Relaxed structures: Ta2Co2Al

In Ta2Co2Al, every Co atom was replaced by Ni, Ru or Ir. Each began in the structure of Ta2Co2Al, and the atoms and the lattice relaxed within its symmetry.

Ta2Ni2Al (P4/mbm), unstable to distortion according to a learned potential, relaxed in PBEsol (Quantum ESPRESSO):
{"group": "P4/mbm", "cell": {"a": 6.61, "c": 3.262}, "sites": [["Al", "2b", 0, 0, 0.5], ["Ni", "4h", 0.1268, 0.3732, 0.5], ["Ta", "4g", 0.1732, 0.6732, 0]]}

Ta2Ru2Al (P4/mbm), unstable to distortion according to a learned potential, relaxed in PBEsol (Quantum ESPRESSO):
{"group": "P4/mbm", "cell": {"a": 7.305, "c": 3.034}, "sites": [["Al", "2b", 0, 0, 0.5], ["Ru", "4h", 0.1357, 0.3643, 0.5], ["Ta", "4g", 0.1633, 0.6633, 0]]}

Ta2Ir2Al (P4/mbm), unstable to distortion according to a learned potential, relaxed in PBEsol (Quantum ESPRESSO):
{"group": "P4/mbm", "cell": {"a": 7.544, "c": 2.915}, "sites": [["Al", "2b", 0, 0, 0.5], ["Ir", "4h", 0.1306, 0.3694, 0.5], ["Ta", "4g", 0.165, 0.665, 0]]}

Ta2Ir2Al (P4/mbm), held on the lattice of Ta2Co2Al, relaxed in r2SCAN (VASP):
{"group": "P4/mbm", "cell": {"a": 6.821, "c": 3.06}, "sites": [["Al", "2b", 0, 0, 0.5], ["Ir", "4h", 0.1333, 0.3667, 0.5], ["Ta", "4g", 0.1706, 0.6706, 0]]}

Ta2Ir2Al (P4/mbm), held on the lattice of Ta2Co2Al, relaxed in PBEsol (Quantum ESPRESSO):
{"group": "P4/mbm", "cell": {"a": 6.785, "c": 3.049}, "sites": [["Al", "2b", 0, 0, 0.5], ["Ir", "4h", 0.1331, 0.3669, 0.5], ["Ta", "4g", 0.1704, 0.6704, 0]]}
